Triclinic Ba2Sn3PbO6 from first principles

This crystal was built from BaSn2O3 (C2/c) by replacing 25% of the Sn by Pb in an ordered pattern.

The geometry is from r2SCAN (our DFT code, 500 eV cutoff). Single-point runs followed with the hybrid HSE06 (our DFT code). Values from PBEsol (our DFT code) follow a separate relaxation.

Computing times, on virtual CPUs of a shared AMD EPYC server
Method | k-points | One run
r2SCAN (our DFT code) | 5×5×3 | 2 min on 1 CPU
PBEsol (our DFT code) | 5×5×3 | 84 s on 1 CPU
LAK (VASP) | 5×5×3 | not given
DD-RSH-CAM (VASP) | 3×3×2 | not given
HSE06 (our DFT code) | 3×3×2 | 77 s on 1 CPU
One run is the wall time to compute the 12-atom cell from scratch, at fixed geometry with those k-points, plus any analysis of its bands, orbitals and charges, which differs between methods. One run of DD-RSH-CAM (VASP) leaves out the run for its permittivity.

Spin-orbit coupling is left out of the properties listed below, though the crystal holds Pb.

Band gap (eV): r2SCAN gives 1.49, HSE06 gives 1.84, PBEsol gives 1.21
Formation energy (eV/atom): r2SCAN gives −1.932, PBEsol gives −1.815
Volume per atom (Å³): r2SCAN gives 21.24, PBEsol gives 20.55
Mean static permittivity: r2SCAN gives 13.3, PBEsol gives 15.3
Bulk modulus (GPa): PBEsol gives 37
Harmonic-mean electron mass (m_e): PBEsol gives 0.708

In r2SCAN the gap is indirect; the valence edge is mainly O p, Sn p and Sn s; the conduction edge is mainly Pb p and Sn p.

At 0 K, r2SCAN finds no imaginary vibration at the zone centre. Its r2SCAN energy of mixing from BaSn2O3 and BaPb2O3 in the C2/c structure is −4 meV/atom.

Triclinic, P1 (No. 1), with a = 5.748 Å, b = 6.145 Å, c = 8.145 Å, α = 90.4°, β = 90.6°, γ = 117.6°
O (0.591, 0.252, 0.742), (0.356, 0.756, 0.239), (0.996, 0.269, 0.489), (0.972, 0.712, 0.525), (0.290, 0.287, 0.028), (0.732, 0.716, 0.982)
Pb (0.331, 0.657, 0.499)
Sn (0.686, 0.348, 0.501), (0.339, 0.646, 0.002), (0.675, 0.353, 0.987)
Ba (0.027, 0.029, 0.755), (0.004, 0.975, 0.251)